Relaxed structures: CoPtGeSi

Films of CoPtGeSi with (100) faces were cut to different thicknesses. Each has the bulk's composition, and bare surfaces. Indices refer to the conventional cell of the ordered crystal (Pmn21). The in-plane lattice was held at the bulk's, and all atoms relaxed.

The (100) surface of CoPtGeSi (Pmn21), 3.5 Å film, relaxed in PBEsol (GPAW):
8
Lattice="5.3216 0 0 0 5.9813 0 0 0 14.7433" pbc="T T F"
Ge 2.661 2.991 5.925
Si 0 0 6.328
Co 1.335 1.495 7.372
Pt 3.931 1.495 7.372
Pt 1.391 4.486 7.372
Co 3.987 4.486 7.372
Si 0 2.991 8.416
Ge 2.661 0 8.818

The (100) surface of CoPtGeSi (Pmn21), 5.2 Å film, relaxed in PBEsol (GPAW):
12
Lattice="5.3216 0 0 0 5.9813 0 0 0 16.4865" pbc="T T F"
Ge 2.321 2.514 6.474
Pt 1.387 4.774 6.483
Si 4.936 0.276 6.69
Co 4.028 4.224 6.817
Co 1.264 1.317 8.243
Pt 4.024 1.88 8.243
Si 0.39 3.535 8.243
Ge 2.871 5.582 8.243
Co 4.028 4.224 9.669
Si 4.936 0.276 9.797
Ge 2.321 2.514 10.013
Pt 1.387 4.774 10.003

The (100) surface of CoPtGeSi (Pmn21), 7.0 Å film, relaxed in PBEsol (GPAW):
16
Lattice="5.3216 0 0 0 5.9813 0 0 0 18.2298" pbc="T T F"
Ge 2.321 2.517 6.388
Pt 1.47 4.785 6.556
Si 4.99 0.247 6.676
Co 4.081 4.218 6.773
Co 1.306 1.27 8.125
Pt 4.039 1.855 8.128
Si 0.377 3.528 8.236
Ge 3.001 5.504 8.346
Ge 2.32 2.514 9.884
Si 4.944 0.537 9.994
Co 4.015 4.261 10.105
Pt 1.282 4.846 10.101
Co 1.241 1.227 11.457
Si 0.332 3.238 11.554
Pt 3.851 1.794 11.674
Ge 3 5.508 11.842
